Relaxed structures: CdZn4S5

In CdZn4S5, every S atom was replaced by O, Se or Te. Each began in the structure of CdZn4S5, and the atoms and the lattice relaxed within its symmetry.

CdZn4S5 (R3m), relaxed in r2SCAN:
{"group": "R3m", "cell": {"a": 3.865, "c": 47.883}, "sites": [["Cd", "3a", 0, 0, 0.1321], ["S", "3a", 0, 0, 0.0793], ["S", "3a", 0, 0, 0.2191], ["S", "3a", 0, 0, 0.4881], ["S", "3a", 0, 0, 0.6813], ["S", "3a", 0, 0, 0.9502], ["Zn", "3a", 0, 0, 0.2677], ["Zn", "3a", 0, 0, 0.5367], ["Zn", "3a", 0, 0, 0.73], ["Zn", "3a", 0, 0, 0.9988]]}

CdZn4O5 (R3m), relaxed in r2SCAN:
{"group": "R3m", "cell": {"a": 3.274, "c": 40.678}, "sites": [["Cd", "3a", 0, 0, 0.1318], ["O", "3a", 0, 0, 0.0777], ["O", "3a", 0, 0, 0.2198], ["O", "3a", 0, 0, 0.49], ["O", "3a", 0, 0, 0.6807], ["O", "3a", 0, 0, 0.9502], ["Zn", "3a", 0, 0, 0.268], ["Zn", "3a", 0, 0, 0.5377], ["Zn", "3a", 0, 0, 0.7289], ["Zn", "3a", 0, 0, 0.9986]]}

CdZn4O5 (R3m), relaxed in PBEsol:
{"group": "R3m", "cell": {"a": 3.269, "c": 40.624}, "sites": [["Cd", "3a", 0, 0, 0.8683], ["O", "3a", 0, 0, 0.0498], ["O", "3a", 0, 0, 0.3193], ["O", "3a", 0, 0, 0.5101], ["O", "3a", 0, 0, 0.7803], ["O", "3a", 0, 0, 0.9222], ["Zn", "3a", 0, 0, 0.0014], ["Zn", "3a", 0, 0, 0.271], ["Zn", "3a", 0, 0, 0.4624], ["Zn", "3a", 0, 0, 0.732]]}

CdZn4Se5 (R3m), relaxed in r2SCAN:
{"group": "R3m", "cell": {"a": 4.059, "c": 50.224}, "sites": [["Cd", "3a", 0, 0, 0.1322], ["Se", "3a", 0, 0, 0.0797], ["Se", "3a", 0, 0, 0.2188], ["Se", "3a", 0, 0, 0.4877], ["Se", "3a", 0, 0, 0.6814], ["Se", "3a", 0, 0, 0.9501], ["Zn", "3a", 0, 0, 0.2677], ["Zn", "3a", 0, 0, 0.5364], ["Zn", "3a", 0, 0, 0.7303], ["Zn", "3a", 0, 0, 0.9989]]}

CdZn4Te5 (R3m), relaxed in r2SCAN:
{"group": "R3m", "cell": {"a": 4.374, "c": 54.047}, "sites": [["Cd", "3a", 0, 0, 0.8677], ["Te", "3a", 0, 0, 0.0499], ["Te", "3a", 0, 0, 0.3183], ["Te", "3a", 0, 0, 0.5129], ["Te", "3a", 0, 0, 0.7814], ["Te", "3a", 0, 0, 0.9198], ["Zn", "3a", 0, 0, 0.001], ["Zn", "3a", 0, 0, 0.2692], ["Zn", "3a", 0, 0, 0.464], ["Zn", "3a", 0, 0, 0.7325]]}

CdZn4Se5 (R3m), held on the lattice of CdZn4S5, relaxed in r2SCAN:
{"group": "R3m", "cell": {"a": 3.865, "c": 47.884}, "sites": [["Cd", "3a", 0, 0, 0.8686], ["Se", "3a", 0, 0, 0.0499], ["Se", "3a", 0, 0, 0.3188], ["Se", "3a", 0, 0, 0.5117], ["Se", "3a", 0, 0, 0.7809], ["Se", "3a", 0, 0, 0.9207], ["Zn", "3a", 0, 0, 0.0011], ["Zn", "3a", 0, 0, 0.2698], ["Zn", "3a", 0, 0, 0.463], ["Zn", "3a", 0, 0, 0.7321]]}

CdZn4Se5 (R3m), held on the lattice of CdZn4S5, relaxed in PBEsol:
{"group": "R3m", "cell": {"a": 3.839, "c": 47.541}, "sites": [["Cd", "3a", 0, 0, 0.8686], ["Se", "3a", 0, 0, 0.0499], ["Se", "3a", 0, 0, 0.3188], ["Se", "3a", 0, 0, 0.5118], ["Se", "3a", 0, 0, 0.781], ["Se", "3a", 0, 0, 0.9207], ["Zn", "3a", 0, 0, 0.001], ["Zn", "3a", 0, 0, 0.2697], ["Zn", "3a", 0, 0, 0.463], ["Zn", "3a", 0, 0, 0.7321]]}
